Relaxed structures: In8TeS2Se5

In In8TeS2Se5, one S atom in 6 (site 1 of 2) was replaced by P or Cl. All runs used one cell of 48 atoms, in which the atoms and the lattice relaxed.

P substituting for S (site 1 of 2) in In8TeS2Se5 (P3m1), 1 in 6, spin-polarized, relaxed in r2SCAN+D3(BJ):
{"group": "P31m", "cell": {"a": 6.995, "c": 33.472}, "sites": [["In", "1a", 0, 0, 0.0733], ["In", "1a", 0, 0, 0.1568], ["In", "1a", 0, 0, 0.59], ["In", "1a", 0, 0, 0.6732], ["In", "2b", "1/3", "2/3", 0.0733], ["In", "2b", "1/3", "2/3", 0.1568], ["In", "2b", "1/3", "2/3", 0.5901], ["In", "2b", "1/3", "2/3", 0.6734], ["In", "3c", 0, 0.3242, 0.8301], ["In", "3c", 0, 0.3333, 0.3384], ["In", "3c", 0, 0.3333, 0.4213], ["In", "3c", 0, 0.3349, 0.9139], ["P", "1a", 0, 0, 0.7971], ["S", "2b", "1/3", "2/3", 0.8019], ["S", "3c", 0, 0.3333, 0.0419], ["Se", "1a", 0, 0, 0.4587], ["Se", "1a", 0, 0, 0.9511], ["Se", "2b", "1/3", "2/3", 0.4587], ["Se", "2b", "1/3", "2/3", 0.9518], ["Se", "3c", 0, 0.3328, 0.7105], ["Se", "3c", 0, 0.3333, 0.1943], ["Se", "3c", 0, 0.3335, 0.5526], ["Te", "1a", 0, 0, 0.2929], ["Te", "2b", "1/3", "2/3", 0.2929]]}

P substituting for S (site 1 of 2) in In8TeS2Se5 (P3m1), 1 in 6, spin-polarized, relaxed in rVV10:
{"group": "P31m", "cell": {"a": 7.138, "c": 33.439}, "sites": [["In", "1a", 0, 0, 0.0728], ["In", "1a", 0, 0, 0.1579], ["In", "1a", 0, 0, 0.5885], ["In", "1a", 0, 0, 0.6733], ["In", "2b", "1/3", "2/3", 0.0728], ["In", "2b", "1/3", "2/3", 0.1579], ["In", "2b", "1/3", "2/3", 0.5888], ["In", "2b", "1/3", "2/3", 0.6737], ["In", "3c", 0, 0.3227, 0.8296], ["In", "3c", 0, 0.3332, 0.3373], ["In", "3c", 0, 0.3333, 0.4218], ["In", "3c", 0, 0.3352, 0.9151], ["P", "1a", 0, 0, 0.7954], ["S", "2b", "1/3", "2/3", 0.8011], ["S", "3c", 0, 0.3333, 0.041], ["Se", "1a", 0, 0, 0.4601], ["Se", "1a", 0, 0, 0.9531], ["Se", "2b", "1/3", "2/3", 0.4601], ["Se", "2b", "1/3", "2/3", 0.9539], ["Se", "3c", 0, 0.3325, 0.7115], ["Se", "3c", 0, 0.3333, 0.1965], ["Se", "3c", 0, 0.3337, 0.5503], ["Te", "1a", 0, 0, 0.2909], ["Te", "2b", "1/3", "2/3", 0.291]]}

Cl substituting for S (site 1 of 2) in In8TeS2Se5 (P3m1), 1 in 6, relaxed in r2SCAN+D3(BJ):
{"group": "P31m", "cell": {"a": 7.012, "c": 33.684}, "sites": [["Cl", "1a", 0, 0, 0.803], ["In", "1a", 0, 0, 0.075], ["In", "1a", 0, 0, 0.1579], ["In", "1a", 0, 0, 0.5878], ["In", "1a", 0, 0, 0.6705], ["In", "2b", "1/3", "2/3", 0.0747], ["In", "2b", "1/3", "2/3", 0.1577], ["In", "2b", "1/3", "2/3", 0.5884], ["In", "2b", "1/3", "2/3", 0.6713], ["In", "3c", 0, 0.3332, 0.3382], ["In", "3c", 0, 0.3332, 0.4206], ["In", "3c", 0, 0.3368, 0.9161], ["In", "3c", 0, 0.3614, 0.8327], ["S", "2b", "1/3", "2/3", 0.7974], ["S", "3c", 0, 0.3329, 0.0433], ["Se", "1a", 0, 0, 0.4578], ["Se", "1a", 0, 0, 0.951], ["Se", "2b", "1/3", "2/3", 0.4577], ["Se", "2b", "1/3", "2/3", 0.9534], ["Se", "3c", 0, 0.3318, 0.7083], ["Se", "3c", 0, 0.3336, 0.1949], ["Se", "3c", 0, 0.3342, 0.5513], ["Te", "1a", 0, 0, 0.2931], ["Te", "2b", "1/3", "2/3", 0.2932]]}

Cl substituting for S (site 1 of 2) in In8TeS2Se5 (P3m1), 1 in 6, relaxed in rVV10:
{"group": "P31m", "cell": {"a": 7.172, "c": 33.518}, "sites": [["Cl", "1a", 0, 0, 0.8015], ["In", "1a", 0, 0, 0.0739], ["In", "1a", 0, 0, 0.1588], ["In", "1a", 0, 0, 0.5867], ["In", "1a", 0, 0, 0.6714], ["In", "2b", "1/3", "2/3", 0.0736], ["In", "2b", "1/3", "2/3", 0.1586], ["In", "2b", "1/3", "2/3", 0.5874], ["In", "2b", "1/3", "2/3", 0.6722], ["In", "3c", 0, 0.3332, 0.3371], ["In", "3c", 0, 0.3333, 0.4215], ["In", "3c", 0, 0.3343, 0.9175], ["In", "3c", 0, 0.3599, 0.8317], ["S", "2b", "1/3", "2/3", 0.796], ["S", "3c", 0, 0.3329, 0.0417], ["Se", "1a", 0, 0, 0.4595], ["Se", "1a", 0, 0, 0.9539], ["Se", "2b", "1/3", "2/3", 0.4594], ["Se", "2b", "1/3", "2/3", 0.955], ["Se", "3c", 0, 0.3318, 0.71], ["Se", "3c", 0, 0.3336, 0.1966], ["Se", "3c", 0, 0.3342, 0.5494], ["Te", "1a", 0, 0, 0.2912], ["Te", "2b", "1/3", "2/3", 0.2912]]}
